Orthorhombic In4GaSb3Te3 from first principles

This crystal was derived from Al5Sb3Te3 (Pmm2) by replacing Al by Ga, then replacing 80% of the Ga by In in an ordered pattern.

Method
We optimised the atoms and lattice with plane-wave r2SCAN in our DFT code, keeping the symmetry. We then ran the hybrid HSE06 (VASP) on the result. For comparison we relaxed it with PBEsol (our DFT code) and the machine-learned potential PET-OMat-S.

Computing times, on virtual CPUs of a shared AMD EPYC server
Method | k-points | One run
r2SCAN (our DFT code) | 6×2×5 | 1.9 min on 1 CPU
PBEsol (our DFT code) | 6×2×5 | 82 s on 1 CPU
LAK (VASP) | 6×2×5 | not given
HSE06 (VASP) | 4×1×3 | not given
PET-OMat-S | n/a | under 1 s on 1 CPU
One run is the wall time to compute the 11-atom cell from scratch, at fixed geometry with those k-points, plus any analysis of its bands, orbitals and charges, which differs between methods.

Spin-orbit coupling is left out of the properties listed below, though the crystal holds Sb and Te.

Structure
The crystal is orthorhombic (Pmm2). Its primitive cell in fractional coordinates:
a, b, c = 4.491, 13.461, 6.39 Å; α, β, γ = 90°, 90°, 90°
Ga 0 0 0.9984
In 0 0.3407 0.0131
In 0 0.6593 0.0131
In 0.5 0.1655 0.5023
In 0.5 0.8345 0.5023
Sb 0.5 0 0.23
Sb 0 0.164 0.7682
Sb 0 0.836 0.7682
Te 0 0.5 0.745
Te 0.5 0.3506 0.2929
Te 0.5 0.6494 0.2929

Ga has 4 Sb at 2.65 to 2.69 Å.

Properties
Property | r2SCAN | HSE06 | PBEsol | PET-OMat-S
Band gap (eV) | 0.21 | 0.58 | 0.00 | n/a
Formation energy (eV/atom) | −0.326 | n/a | −0.154 | −0.207
Volume per atom (Å³) | 35.12 | n/a | 34.00 | 36.41
Bulk modulus (GPa) | n/a | n/a | 30 | 24
Shear modulus (GPa) | n/a | n/a | 16 | 13
Debye temperature from elasticity (K) | n/a | n/a | 171 | 158

The r2SCAN gap is so narrow that the bands may be crossed or inverted.

Stability
At 0 K, r2SCAN finds no imaginary vibration at the zone centre.